Computed properties of CuHg2As2O8 (P-1)

CuHg2As2O8 was derived from CuZn2As2O8 (P-1) by replacing Zn by Cd, then replacing Cd by Hg.

Method
Structure relaxed by HSE06 in our DFT code. Relaxed separately: r2SCAN (our DFT code) and PBEsol (our DFT code).

Computing times, on virtual CPUs of a shared Intel Xeon server
Method | k-points | One run
HSE06 (our DFT code) | 3×3×3 | 2.9 min on 2 CPUs
PBEsol (our DFT code) | 5×5×4 | 3.4 min on 2 CPUs
r2SCAN (our DFT code) | 5×5×4 | 5.9 min on 2 CPUs
B3LYP (VASP) | 3×3×2 | not given
PBEsol+DMFT (w2dynamics) | 8×8×4 | not given
One run is the wall time to compute the 13-atom cell from scratch, at fixed geometry with those k-points, plus any analysis of its bands, orbitals and charges, which differs between methods. Semilocal runs correct the energies, forces and stresses of HSE06 (our DFT code) for a coarse k-mesh, and a single run's time leaves them out. DMFT's k-points and times are for primitive cells, which can have fewer atoms, and one run covers its bands and all the iterations of its loop.

The cell's proportions changed by 25% as it relaxed. Spin-orbit coupling is left out of the properties listed below, though the crystal holds Hg. The HSE06 k-mesh is coarse, which can put its gap about 0.05 eV off. Bulk CuHg2As2O8 was computed with parallel spins. At its relaxed geometry under PBEsol, the lower of two antiparallel starts ends within 15 meV per magnetic atom, so the true order is left open. That test may not hold for HSE06, which finds much larger moments.

Properties
Band gap (eV): HSE06 gives 3.29, r2SCAN gives 1.55, PBEsol gives 0.81
Formation energy (eV/atom): HSE06 gives −0.943, r2SCAN gives −0.996, PBEsol gives −0.899
Spin moment per atom (μB): HSE06 gives 0.08, r2SCAN gives 0.08, PBEsol gives 0.08
Volume per atom (Å³): HSE06 gives 15.28, r2SCAN gives 14.47, PBEsol gives 14.58
Bulk modulus (GPa): PBEsol gives 37

In VASP, PBEsol gives a band gap of 0.69 eV (while in our DFT code it gives 0.81 eV). The machine-learned potential SevenNet-l3i5 has no result, as it relaxes the crystal to another structure. Dynamical mean-field theory (PBEsol+DMFT in w2dynamics; U = 9.4 eV and J = 0.98 eV on Cu d; a static U of 2 eV on As p and 8 eV on O p) describes the paramagnet at 600 K. Such results depend on U and J, and a gap is typically 0.6 eV off. The paramagnet is an insulator, whose states are 38% Cu d just below the gap and 39% just above. It has a gap of about 2.9 eV and unscreened d moments of up to 0.8 μB.

Stability
At 0 K, HSE06 finds no imaginary vibration at the zone centre.

Structure
The crystal is triclinic, P-1 (No. 2), with a = 5.085 Å, b = 5.522 Å, c = 7.964 Å, α = 72.3°, β = 78.9°, γ = 69.6°. Its sites are O 2i (0.207, 0.217, 0.383), 2i (0.224, 0.184, 0.046), 2i (0.719, 0.106, 0.191), 2i (0.422, 0.729, 0.316); Cu 1a (0, 0, 0); Hg 2i (0.190, 0.548, 0.667); As 2i (0.402, 0.058, 0.226).